Relaxed structures: V2PdAg

In V2PdAg, a fraction x of the Ag atoms was replaced by Ni. Every composition used one cell of 12 atoms with 3 of these sites, and the atoms and the lattice relaxed.

V2PdAg (C2/m), relaxed in r2SCAN (our DFT code):
{"group": "C2/m", "cell": {"a": 5.322, "b": 5.331, "c": 4.074, "beta": 90.02}, "sites": [["Ag", "2b", 0, 0.5, 0], ["Pd", "2a", 0, 0, 0], ["V", "4f", 0.25, 0.25, 0.5]]}

V2PdAg (C2/m), relaxed in PBEsol (our DFT code):
{"group": "C2/m", "cell": {"a": 5.29, "b": 5.299, "c": 4.037, "beta": 90.02}, "sites": [["Ag", "2b", 0, 0.5, 0], ["Pd", "2a", 0, 0, 0], ["V", "4f", 0.25, 0.25, 0.5]]}

V2PdAg (C2/m), relaxed in optPBE-vdW (VASP):
{"group": "C2/m", "cell": {"a": 5.378, "b": 5.387, "c": 4.107, "beta": 90.01}, "sites": [["Ag", "2b", 0, 0.5, 0], ["Pd", "2a", 0, 0, 0], ["V", "4f", 0.25, 0.25, 0.5]]}

V2PdAg (C2/m), relaxed in r2SCAN+rVV10 (our DFT code):
{"group": "C2/m", "cell": {"a": 5.303, "b": 5.313, "c": 4.058, "beta": 90.02}, "sites": [["Ag", "2b", 0, 0.5, 0], ["Pd", "2a", 0, 0, 0], ["V", "4f", 0.25, 0.25, 0.5]]}

V2PdAg (started in C2/m), relaxed in HSE06 (our DFT code):
{"group": "Cmmm", "cell": {"a": 5.305, "b": 5.306, "c": 4.083}, "sites": [["Ag", "2b", 0, 0.5, 0], ["Pd", "2a", 0, 0, 0], ["V", "4f", 0.25, 0.25, 0.5]]}

V6Pd3NiAg2 (C2/m), relaxed in PBEsol (our DFT code):
{"group": "C2/m", "cell": {"a": 9.5, "b": 5.253, "c": 6.569, "beta": 93.11}, "sites": [["Ag", "4i", 0.1622, 0, 0.8452], ["Ni", "2d", 0, 0.5, 0.5], ["Pd", "2c", 0, 0, 0.5], ["Pd", "4i", 0.1615, 0.5, 0.8258], ["V", "4f", 0.25, 0.25, 0.5], ["V", "8j", 0.0863, 0.2618, 0.1838]]}

V6Pd3NiAg2 (C2/m), relaxed in optPBE-vdW (VASP):
{"group": "C2/m", "cell": {"a": 9.645, "b": 5.347, "c": 6.687, "beta": 92.68}, "sites": [["Ag", "4i", 0.1573, 0, 0.8495], ["Ni", "2d", 0, 0.5, 0.5], ["Pd", "2c", 0, 0, 0.5], ["Pd", "4i", 0.1606, 0.5, 0.8264], ["V", "4f", 0.25, 0.25, 0.5], ["V", "8j", 0.0895, 0.2687, 0.189]]}

V6Pd3NiAg2 (C2/m), relaxed in r2SCAN+rVV10 (our DFT code):
{"group": "C2/m", "cell": {"a": 9.536, "b": 5.264, "c": 6.592, "beta": 93.11}, "sites": [["Ag", "4i", 0.1609, 0, 0.8469], ["Ni", "2d", 0, 0.5, 0.5], ["Pd", "2c", 0, 0, 0.5], ["Pd", "4i", 0.1617, 0.5, 0.8253], ["V", "4f", 0.25, 0.25, 0.5], ["V", "8j", 0.0867, 0.2648, 0.185]]}

V6Pd3NiAg2 (C2/m), relaxed in HSE06 (our DFT code):
{"group": "C2/m", "cell": {"a": 9.522, "b": 5.32, "c": 6.624, "beta": 91.96}, "sites": [["Ag", "4i", 0.1482, 0, 0.8577], ["Ni", "2d", 0, 0.5, 0.5], ["Pd", "2c", 0, 0, 0.5], ["Pd", "4i", 0.1601, 0.5, 0.8263], ["V", "4f", 0.25, 0.25, 0.5], ["V", "8j", 0.0936, 0.2886, 0.1955]]}

V6Pd3Ni2Ag (C2/m), relaxed in PBEsol (our DFT code):
{"group": "C2/m", "cell": {"a": 9.356, "b": 5.192, "c": 6.471, "beta": 92.98}, "sites": [["Ag", "2a", 0, 0, 0], ["Ni", "4i", 0.1662, 0.5, 0.3281], ["Pd", "2b", 0, 0.5, 0], ["Pd", "4i", 0.171, 0, 0.3392], ["V", "4e", 0.25, 0.25, 0], ["V", "8j", 0.0827, 0.256, 0.6571]]}

V6Pd3Ni2Ag (C2/m), relaxed in HSE06 (our DFT code):
{"group": "C2/m", "cell": {"a": 9.43, "b": 5.183, "c": 6.497, "beta": 93.39}, "sites": [["Ag", "2a", 0, 0, 0], ["Ni", "4i", 0.167, 0.5, 0.3267], ["Pd", "2b", 0, 0.5, 0], ["Pd", "4i", 0.1718, 0, 0.3393], ["V", "4e", 0.25, 0.25, 0], ["V", "8j", 0.0812, 0.2573, 0.6546]]}

V2PdNi (Cmmm), relaxed in r2SCAN (our DFT code):
{"group": "Cmmm", "cell": {"a": 5.144, "b": 5.145, "c": 3.849}, "sites": [["Ni", "2b", 0, 0.5, 0], ["Pd", "2a", 0, 0, 0], ["V", "4f", 0.25, 0.25, 0.5]]}

V2PdNi (started in Cmmm), relaxed in PBEsol (our DFT code):
{"group": "C2/m", "cell": {"a": 5.123, "b": 5.119, "c": 3.823, "beta": 90.01}, "sites": [["Ni", "2b", 0, 0.5, 0], ["Pd", "2a", 0, 0, 0], ["V", "4f", 0.25, 0.25, 0.5]]}

V2PdNi (Cmmm), relaxed in r2SCAN+rVV10 (our DFT code):
{"group": "Cmmm", "cell": {"a": 5.128, "b": 5.13, "c": 3.838}, "sites": [["Ni", "2b", 0, 0.5, 0], ["Pd", "2a", 0, 0, 0], ["V", "4f", 0.25, 0.25, 0.5]]}

V2PdNi (Cmmm), relaxed in HSE06 (our DFT code):
{"group": "Cmmm", "cell": {"a": 5.109, "b": 5.113, "c": 3.86}, "sites": [["Ni", "2b", 0, 0.5, 0], ["Pd", "2a", 0, 0, 0], ["V", "4f", 0.25, 0.25, 0.5]]}
